Crystal record: Zn3SnSi2O8 (C2/m)

Zn3SnSi2O8 was built from Mg3SnSi2O8 (C2/m; itself made from Mg2SiO4 by substitution) by replacing Mg by Zn.

HSE06: hybrid DFT (VASP), gave the structure
r2SCAN: meta-GGA DFT (VASP), relaxed for itself
PBEsol+U: plane-wave DFT (VASP; U = 7.5 eV on Zn d), at the HSE06 geometry

Computing times, on virtual CPUs of a shared Intel Xeon server
Method | k-points | One run
HSE06 (VASP) | 2×2×3 | 5.4 min on 6 CPUs
r2SCAN (VASP) | 5×5×6 | 5.9 min on 6 CPUs
PBEsol+U (VASP) | 5×5×6 | 7 min on 1 CPU
SCAN (VASP) | 5×5×6 | 8 min on 6 CPUs
One run is the wall time to compute the 14-atom cell from scratch, at fixed geometry with those k-points, plus any analysis of its bands, orbitals and charges, which differs between methods. Semilocal runs correct the energies, forces and stresses of HSE06 (VASP) for a coarse k-mesh, and a single run's time leaves them out.

A machine-learned potential finds that this structure, once disturbed, distorts and gains at least 112 meV per atom. Optical values are for the mean permittivity over polarisations, from direct transitions, broadened by 0.1 eV or more, and lack excitons, local fields and phonons. They have a k-mesh of their own (8×8×8), which can leave them a few per cent off. For HSE06 they come from its own bands, often on a coarser mesh. In tests on transparent crystals, the index at 589 nm was typically 11% too high in PBEsol and 6% too high in r2SCAN, and 3 or 4% off with the hybrid HSE06. The HSE06 k-mesh is coarse, which can put its gap about 0.1 eV off.

The crystal is monoclinic (C2/m). Its primitive cell in POSCAR format:
Zn3SnSi2O8
1.0
6.3268 -2.8459 -0.2117
6.3268 2.8459 -0.2117
-0.213 0 5.0052
O Zn Si Sn
8 3 2 1
Direct
0.3285 0.3285 0.2567
0.8295 0.3605 0.1691
0.6715 0.6715 0.7433
0.7707 0.7707 0.2469
0.3605 0.8295 0.1691
0.1705 0.6395 0.8309
0.2293 0.2293 0.7531
0.6395 0.1705 0.8309
0 0.5 0.5
0 0 0
0.5 0 0.5
0.3436 0.3436 0.937
0.6564 0.6564 0.063
0.5 0.5 0.5

At 0 K, the machine-learned potential SevenNet-l3i5 finds it unstable, with imaginary vibration at the zone centre (down to 67i cm⁻¹).

Band gap (eV): HSE06 gives 3.21, r2SCAN gives 2.45, PBEsol+U gives 2.22
Formation energy (eV/atom): HSE06 gives −1.897, r2SCAN gives −1.993
Volume per atom (Å³): HSE06 gives 12.86, r2SCAN gives 12.59
Reflectance at 589 nm (%): HSE06 gives 9.5, r2SCAN gives 12.6
Refractive index at 589 nm: HSE06 gives 1.89, r2SCAN gives 2.10

In HSE06 the gap is indirect.